NaAg6Sn2 (P4/mmm)

This crystal was built from SrAg6Sn2 (P4/mmm) by replacing Sr by Na.

Method
The geometry is from PBEsol (our DFT code, 420 eV cutoff) under symmetry constraints.

Computing times, on virtual CPUs of a shared AMD EPYC server
Method | k-points | One run
PBEsol (our DFT code) | 7×7×4 | 27 s on 1 CPU
One run is the wall time to compute the 9-atom cell from scratch, at fixed geometry with those k-points, plus any analysis of its bands, orbitals and charges, which differs between methods.

The cell's proportions changed by 40% as it relaxed. A machine-learned potential finds that this structure, once disturbed, distorts and gains at least 13 meV per atom. The density of states is a broadened average over interpolated bands, and can be 20% or more from the value at the Fermi level itself.

Structure
The crystal is tetragonal (P4/mmm). Its primitive cell in fractional coordinates:
a, b, c = 4.115, 4.115, 10.882 Å; α, β, γ = 90°, 90°, 90°
Na 0 0 0
Ag 0 0 0.5
Ag 0.5 0.5 0.5
Ag 0 0.5 0.3158
Ag 0 0.5 0.6842
Ag 0.5 0 0.3158
Ag 0.5 0 0.6842
Sn 0.5 0.5 0.142
Sn 0.5 0.5 0.858

Properties
Property | PBEsol
Formation energy (eV/atom) | 0.005
Volume per atom (Å³) | 20.48
Bulk modulus (GPa) | 59
Density of states at E_F (states/eV per atom) | 0.37
Shear modulus (GPa) | 15
Debye temperature from elasticity (K) | 167
Highest phonon at Γ (cm⁻¹) | 165

It has no band gap in PBEsol, and the states at the Fermi level are mainly Sn p and Ag s. r2SCAN in the program VASP has no result, as it relaxes the crystal to another structure. The hybrid HSE06 in our DFT code has no result, as it relaxes the crystal to another structure.

Stability
At 0 K, PBEsol finds no imaginary vibration at the zone centre.